Tetragonal Ca7Ni4Sn13 from first principles

The starting structure is Materials Project mp-31158.

VASP relaxed the atoms and the lattice in PBE, with PBE PAW potentials (Ca_pv, Ni_pv, Sn_d), a 520 eV cutoff, Gaussian smearing of 0.1 eV and 3×3×6 k-points along the computed cell's own vectors. The spins are collinear and spin–orbit coupling is left out, so no moment has an orbital part. An atom's moment is the part within a sphere round it, so the atoms' moments needn't add up to the cell's.

Computing times, on virtual CPUs of a shared server
Method | k-points | Work | Runs | Total CPU time
PBE (VASP) | 3×3×6 | 1 cell of 24 atoms, relaxed | 4 | 8.7 h
A total includes any relaxation, mostly from another method's geometry, and further runs for band edges, spin states, other properties or references, whose cells and meshes can differ.

The PBE formation energy is against the pure elements, each relaxed by the same method, and has no fitted corrections. In a test on known compounds, such values lay typically 0.05 eV per atom from measured enthalpies, and over 0.18 in one case of ten. It doesn't show whether the crystal is stable against other compounds.

The crystal is tetragonal (P4/m). Its 24-atom cell in extended XYZ format, in Å:
24
Lattice="11.2793 0 0 0 11.2793 0 0 0 4.6222" pbc="T T T"
Ca 9.466 1.941 0
Ca 9.338 9.466 0
Ca 1.814 9.338 0
Ca 1.941 1.814 0
Ca 5.64 5.64 2.311
Ca 0 5.64 0
Ca 5.64 0 0
Ni 8.728 7.006 2.311
Ni 4.273 8.728 2.311
Ni 7.006 2.551 2.311
Ni 2.551 4.273 2.311
Sn 0.23 3.211 2.311
Sn 11.049 8.068 2.311
Sn 2.424 6.871 2.311
Sn 6.517 3.501 0
Sn 7.779 6.517 0
Sn 8.856 4.408 2.311
Sn 8.068 0.23 2.311
Sn 0 0 2.311
Sn 3.211 11.049 2.311
Sn 4.762 7.779 0
Sn 6.871 8.856 2.311
Sn 3.501 4.762 0
Sn 4.408 2.424 2.311

Spin moments in μB, in the same order of atoms:
PBE: 0.00 0.00 0.00 0.00 0.00 0.00 0.00 0.00 0.00 0.00 0.00 0.00 0.00 0.00 0.00 0.00 0.00 0.00 0.00 0.00 0.00 0.00 0.00 0.00

Property | Method and value
Net spin moment of the 24-atom cell | PBE gives 0.00 μB
Formation energy | PBE gives −0.497 eV/atom
Volume | PBE gives 24.50 Å³ per atom

In PBE the state given has no atom with a moment of 0.1 μB or more, and no gap or one of under 0.1 eV. Its spins started with sizes of 1.5 μB on Ni. The crystal was first relaxed from a start with parallel spins, and two other patterns of signs were then tried at that geometry. Both ended with much the same moments as the first. An order that wasn't tried may lie lower. The relaxation kept the symmetry of the atoms and their starting spins. Any distortions of under 0.02 Å were then averaged out.

The measured lattice constant a is 11.2 Å (Vennos et al., 1991), while PBE gives 11.279 Å. The measured lattice constant c is 4.594 Å (Vennos et al., 1991), while PBE gives 4.622 Å.